PtTeI2 (P21/m)

PtTeI2 was built from PtTeCl2 (P21/m) by replacing Cl by I.

Method
Our DFT code relaxed the cell in r2SCAN+rVV10, with our DFT code's soft PAW datasets, plane waves to 500 eV, Gaussian smearing of 0.02 eV. That geometry also served for G0W0@PBE (VASP). A copy was also relaxed with rVV10 (our DFT code).

Computing times, on virtual CPUs of a shared AMD EPYC server
Method | k-points | One run
r2SCAN+rVV10 (our DFT code) | 4×7×4 | 86 s on 2 CPUs
r2SCAN+rVV10 (VASP) | 4×7×4 | not given
rVV10 (our DFT code) | 4×7×4 | 68 s on 1 CPU
SCAN+rVV10 (VASP) | 4×7×4 | not given
r2SCAN+rVV10+SOC (our DFT code) | 4×7×4 | 66 s on 4 CPUs
HSE06 (our DFT code) | 2×4×2 | 80 s on 1 CPU
DSH (our DFT code) | 2×4×2 | 92 s on 1 CPU
G0W0@PBE (VASP) | 2×4×3 | not given
evGW@r2SCAN (VASP) | 2×3×2 | not given
One run is the wall time to compute the 8-atom cell from scratch, at fixed geometry with those k-points, plus any analysis of its bands, orbitals and charges, which differs between methods. One run of DSH (our DFT code) leaves out the run for its permittivity.

An atom moved by 0.9 Å as the cell relaxed, so its bonds may not be those that it was built with. The cell's proportions changed by 45% as it relaxed. The G0W0@PBE gap is rough, as its basis and k-mesh aren't fully converged. Spin-orbit coupling is left out of the properties listed below, though the crystal holds I, Pt and Te. The formation energy's elemental references include the I2 molecule.

Structure
The crystal is monoclinic (P21/m). Its primitive cell in extended XYZ format, in Å:
8
Lattice="7.8401 0 -0.9391 0 3.932 0 -4.3356 0 9.0479" pbc="T T T"
I -0.605 2.949 6.662
I 4.11 0.983 1.447
I 3.462 2.949 4.885
I 0.043 0.983 3.223
Te 1.911 2.949 8.086
Te 1.594 0.983 0.023
Pt 0.748 2.949 1.519
Pt 2.757 0.983 6.59

Stability
At 0 K, r2SCAN+rVV10 finds no imaginary vibration at the zone centre.

Properties
Property | Method and value
Band gap (eV) | r2SCAN+rVV10 gives 0.77, G0W0@PBE gives 1.24, rVV10 gives 0.34
Formation energy (eV/atom) | r2SCAN+rVV10 gives −0.461, rVV10 gives −0.474
Volume per atom (Å³) | r2SCAN+rVV10 gives 32.86, rVV10 gives 33.12
Bulk modulus (GPa) | rVV10 gives 20

In r2SCAN+rVV10 the gap is indirect; the valence edge is mainly I p and Te p; the conduction edge is mainly Te p, I p and Pt d. evGW@r2SCAN tends to overestimate gaps. The self-consistent evGW@r2SCAN in the program VASP gives a band gap of 1.46 eV.